Relaxed structures: Ca3TeO6

In Ca3TeO6, one O atom in 24 (site 2 of 3) was replaced by H, P or As. All runs used one cell of 40 atoms, in which the atoms and the lattice relaxed.

Ca3TeO6 (P21/c), relaxed in HSE06:
{"group": "P2_1/c", "cell": {"a": 5.568, "b": 5.804, "c": 9.755, "beta": 124.57}, "sites": [["Ca", "2a", 0, 0, 0], ["Ca", "4e", 0.2285, 0.0534, 0.7445], ["O", "4e", 0.171, 0.1784, 0.451], ["O", "4e", 0.2596, 0.7275, 0.4294], ["O", "4e", 0.3894, 0.0551, 0.2766], ["Te", "2d", 0.5, 0, 0.5]]}

Ca3TeO6 (P21/c), relaxed in PBEsol:
{"group": "P2_1/c", "cell": {"a": 5.551, "b": 5.798, "c": 9.719, "beta": 124.52}, "sites": [["Ca", "2a", 0, 0, 0], ["Ca", "4e", 0.2277, 0.0548, 0.7444], ["O", "4e", 0.1665, 0.1796, 0.4499], ["O", "4e", 0.2565, 0.7247, 0.428], ["O", "4e", 0.3896, 0.0566, 0.2742], ["Te", "2d", 0.5, 0, 0.5]]}

Ca3TeO6 (P21/c), relaxed in r2SCAN:
{"group": "P2_1/c", "cell": {"a": 5.566, "b": 5.811, "c": 9.742, "beta": 124.55}, "sites": [["Ca", "2a", 0, 0, 0], ["Ca", "4e", 0.2288, 0.055, 0.745], ["O", "4e", 0.1689, 0.1784, 0.4505], ["O", "4e", 0.2599, 0.7258, 0.43], ["O", "4e", 0.3885, 0.0542, 0.2752], ["Te", "2d", 0.5, 0, 0.5]]}

H substituting for O (site 2 of 3) in Ca3TeO6 (P21/c), 1 in 24, spin-polarized, relaxed in PBEsol:
40
Lattice="5.5722 5.8215 -0.0101 -5.5737 5.8229 -0.0212 -5.5163 -0.021 8.0197" pbc="T T T"
Te -2.783 2.912 -0.01
Ca 0.011 5.827 -0.005
Te -2.754 8.771 -0.019
O -1.171 1.898 0.347
O -1.131 7.677 0.445
O -1.85 4.539 0.522
O 3.723 4.538 0.653
O -3.359 2.594 1.819
O -3.5 8.325 1.814
Ca -0.088 3.233 1.934
Ca -0.024 9.023 1.966
Ca -2.673 6.126 2.058
Ca 2.887 6.161 2.082
O -4.931 5.487 2.166
O 0.676 5.5 2.213
O -0.93 1.589 3.418
O -0.913 7.438 3.465
O -1.536 4.785 3.583
O -1.577 10.605 3.627
Ca -2.789 8.716 3.935
Ca -2.723 2.913 4.034
Te -5.547 5.819 3.979
Te 0.034 5.822 4.02
O -3.967 6.85 4.394
O -3.957 1.052 4.452
O -4.591 4.207 4.523
O -4.575 10.054 4.582
O -6.167 6.138 5.798
O -0.613 6.158 5.82
Ca -8.375 5.416 5.875
Ca -2.86 5.492 5.94
Ca -5.523 2.631 5.989
Ca -5.408 8.388 6.046
O -1.992 3.313 6.154
O -2.159 9.026 6.161
H -9.324 6.946 7.345
O -4.367 3.942 7.54
O -3.663 7.099 7.453
O -4.325 9.738 7.63
Ca -0.023 5.742 8

P substituting for O (site 2 of 3) in Ca3TeO6 (P21/c), 1 in 24, spin-polarized, relaxed in HSE06:
40
Lattice="5.7077 5.9937 0.0243 -5.5684 5.86 0.0107 -5.5791 -0.0424 8.063" pbc="T T T"
Te -2.781 2.918 0.026
Te 2.975 3.218 0.057
Ca -0.014 6.007 0.059
O -1.222 1.862 0.361
O -0.891 8.177 0.379
O -1.73 4.443 0.596
O 3.729 4.77 0.787
O -3.329 8.521 1.805
O -3.363 2.64 1.851
Ca -0.059 3.254 1.929
Ca -2.727 6.075 2.145
Ca 0.123 9.201 2.143
O -4.985 5.518 2.224
O 0.685 5.574 2.248
Ca 2.9 6.359 2.198
O -0.898 7.466 3.413
O -0.959 1.565 3.457
O -1.476 4.817 3.646
O -1.429 10.766 3.745
Te -5.554 5.861 4.023
Te 0.064 5.908 4.04
Ca -2.712 8.766 3.976
Ca -2.705 2.94 4.153
O -3.958 6.892 4.343
O 1.665 6.969 4.369
O -4.605 4.25 4.565
O -4.521 10.189 4.631
Ca -8.339 5.25 5.694
O -6.111 6.192 5.833
O -0.588 6.302 5.796
Ca -2.893 5.674 6.014
Ca -5.561 2.666 6.139
Ca -5.357 8.549 6.216
O -1.944 3.567 6.322
O -2.077 9.109 6.263
P -9.129 6.994 7.526
O -3.653 7.299 7.561
O -4.23 4.153 7.652
O -4.172 9.941 7.707
Ca -0.109 5.783 8.019

P substituting for O (site 2 of 3) in Ca3TeO6 (P21/c), 1 in 24, spin-polarized, relaxed in PBEsol:
40
Lattice="5.6939 5.9753 0.0125 -5.5537 5.8409 0.004 -5.5684 -0.0552 8.0339" pbc="T T T"
Te -2.768 2.91 0.02
Te 2.976 3.202 0.031
Ca -0.015 5.989 0.054
O -0.847 8.149 0.345
O -1.202 1.838 0.372
O -1.7 4.443 0.595
O 3.727 4.748 0.821
O -3.343 8.455 1.789
O -3.367 2.642 1.863
Ca -0.062 3.235 1.926
Ca -2.73 6.045 2.128
Ca 0.111 9.173 2.125
O -4.976 5.491 2.186
O 0.711 5.537 2.215
Ca 2.896 6.351 2.182
O -0.978 1.575 3.433
O -0.911 7.445 3.361
O -1.487 4.778 3.611
O -1.455 10.718 3.713
Ca -2.704 8.738 3.944
Te -5.552 5.839 4.002
Te 0.062 5.882 4.015
Ca -2.702 2.926 4.141
O -3.944 6.885 4.328
O 1.673 6.961 4.363
O -4.588 4.216 4.548
O -4.499 10.132 4.609
Ca -8.325 5.225 5.689
O -6.12 6.177 5.826
O -0.607 6.296 5.78
Ca -2.903 5.648 5.978
Ca -5.532 2.637 6.114
Ca -5.331 8.498 6.167
O -2.055 9.062 6.2
O -1.903 3.577 6.268
P -9.126 6.934 7.539
O -3.659 7.246 7.52
O -4.225 4.149 7.583
O -4.159 9.928 7.632
Ca -0.131 5.734 7.967

P substituting for O (site 2 of 3) in Ca3TeO6 (P21/c), 1 in 24, spin-polarized, relaxed in r2SCAN:
40
Lattice="5.7036 5.9929 0.0261 -5.5719 5.8664 0.0089 -5.5762 -0.0388 8.0476" pbc="T T T"
Te -2.787 2.916 0.032
Te 2.976 3.21 0.055
Ca -0.013 6.005 0.06
O -1.223 1.854 0.374
O -0.898 8.151 0.385
O -1.728 4.455 0.578
O 3.743 4.75 0.819
O -3.348 8.515 1.805
O -3.361 2.658 1.87
Ca -0.065 3.258 1.936
Ca -2.723 6.097 2.123
Ca 0.113 9.22 2.13
O -4.984 5.541 2.203
O 0.691 5.572 2.237
Ca 2.902 6.372 2.189
O -0.899 7.485 3.404
O -0.964 1.579 3.46
O -1.489 4.823 3.632
O -1.436 10.766 3.735
Te -5.554 5.872 4.013
Te 0.061 5.914 4.033
Ca -2.715 8.782 3.962
Ca -2.706 2.944 4.154
O -3.96 6.917 4.345
O 1.674 6.974 4.365
O -4.594 4.255 4.552
O -4.527 10.189 4.625
Ca -8.336 5.249 5.691
O -6.114 6.189 5.833
O -0.6 6.316 5.793
Ca -2.9 5.676 6.001
Ca -5.571 2.675 6.108
Ca -5.349 8.536 6.189
O -2.097 9.093 6.24
O -1.914 3.585 6.309
P -9.152 7.011 7.481
O -4.222 4.172 7.627
O -3.66 7.282 7.572
O -4.193 9.939 7.701
Ca -0.116 5.779 7.996

As substituting for O (site 2 of 3) in Ca3TeO6 (P21/c), 1 in 24, spin-polarized, relaxed in HSE06:
40
Lattice="5.6906 5.991 -0.0068 -5.6308 5.9331 -0.0272 -5.5961 -0.052 8.0897" pbc="T T T"
Te 2.906 3.43 0.037
Ca -0.05 5.975 -0.006
Ca -0.151 11.594 -0.01
O -1.234 1.834 0.28
O 3.311 5.242 0.315
O -0.853 8.972 0.356
O -1.69 4.416 0.597
O -3.363 2.689 1.791
O -3.357 9.006 1.809
Ca -0.065 3.246 1.883
O -5.121 5.455 2.195
O 0.633 5.646 2.206
Ca 2.875 6.362 2.2
Ca -2.816 5.761 2.271
Ca 0.15 9.085 2.36
O -0.941 1.513 3.447
O -1.033 7.355 3.42
O -1.421 4.669 3.639
O -1.568 10.817 3.694
Ca -2.794 8.755 3.942
Te -5.645 5.858 4.01
Te 0.043 5.854 4.019
Ca -2.703 2.883 4.194
O -3.982 6.8 4.254
O 1.594 6.994 4.348
O -4.731 4.19 4.486
O -4.561 10.234 4.548
Ca -8.447 5.264 5.705
O -0.55 6.193 5.805
O -6.19 6.256 5.814
Ca -2.867 5.781 6.083
Ca -5.536 2.529 6.188
Ca -5.491 8.719 6.231
O -2.038 9.094 6.186
O -2.114 3.553 6.255
O -3.839 7.454 7.45
O -4.029 10.12 7.513
O -4.47 4.024 7.615
As -8.946 6.97 7.853
Te -8.357 2.895 8.035

As substituting for O (site 2 of 3) in Ca3TeO6 (P21/c), 1 in 24, spin-polarized, relaxed in PBEsol:
40
Lattice="5.6898 5.9542 -0.0169 -5.6143 5.8819 -0.0301 -5.5926 -0.0678 8.0789" pbc="T T T"
Te 2.911 3.385 0.012
Ca -0.057 5.963 0.003
Ca -0.151 11.497 -0.023
O -1.213 1.805 0.285
O 3.313 5.212 0.327
O -0.802 8.875 0.333
O -1.666 4.409 0.61
O -3.359 2.673 1.81
O -3.357 8.862 1.804
Ca -0.063 3.213 1.874
O -5.099 5.392 2.176
O 0.671 5.588 2.182
Ca 2.885 6.331 2.192
Ca -2.806 5.738 2.28
Ca 0.16 9.007 2.346
O -0.954 1.518 3.429
O -1.047 7.295 3.375
O -1.412 4.597 3.601
O -1.575 10.715 3.664
Ca -2.775 8.685 3.937
Te -5.635 5.803 4.004
Te 0.05 5.799 4.006
Ca -2.704 2.859 4.183
O -3.957 6.753 4.259
O 1.606 6.961 4.347
O -4.717 4.121 4.488
O -4.524 10.123 4.543
Ca -8.424 5.229 5.692
O -6.197 6.215 5.821
O -0.564 6.15 5.802
Ca -2.877 5.727 6.086
Ca -5.517 2.492 6.18
O -2.079 3.536 6.213
Ca -5.468 8.635 6.188
O -2.011 9.026 6.15
O -3.848 7.384 7.426
O -4.014 10.077 7.465
O -4.473 4.01 7.579
As -8.97 6.86 7.87
Te -8.342 2.867 8.024

As substituting for O (site 2 of 3) in Ca3TeO6 (P21/c), 1 in 24, spin-polarized, relaxed in r2SCAN:
40
Lattice="5.697 5.9858 -0.0107 -5.6281 5.9195 -0.0293 -5.5992 -0.0602 8.0869" pbc="T T T"
Te 2.914 3.415 0.029
Ca -0.055 5.989 0.001
Ca -0.145 11.566 -0.024
O -1.231 1.818 0.293
O 3.322 5.233 0.318
O -0.83 8.933 0.346
O -1.682 4.417 0.595
O -3.363 2.697 1.805
O -3.347 8.971 1.811
Ca -0.058 3.242 1.882
O -5.119 5.445 2.186
O 0.649 5.635 2.196
Ca 2.888 6.367 2.188
Ca -2.813 5.765 2.269
Ca 0.151 9.07 2.357
O -0.947 1.522 3.449
O -1.039 7.342 3.408
O -1.419 4.651 3.626
O -1.565 10.79 3.68
Ca -2.783 8.742 3.944
Te -5.646 5.847 4.008
Te 0.047 5.841 4.015
Ca -2.71 2.879 4.182
O -3.983 6.803 4.26
O 1.597 6.995 4.35
O -4.72 4.177 4.491
O -4.548 10.202 4.539
Ca -8.444 5.249 5.706
O -6.197 6.242 5.82
O -0.554 6.177 5.807
Ca -2.878 5.759 6.082
Ca -5.525 2.512 6.178
O -2.102 3.543 6.239
Ca -5.482 8.681 6.198
O -2.026 9.066 6.173
O -3.841 7.425 7.454
O -4.027 10.1 7.49
O -4.474 4.023 7.608
As -8.965 6.938 7.849
Te -8.357 2.88 8.034
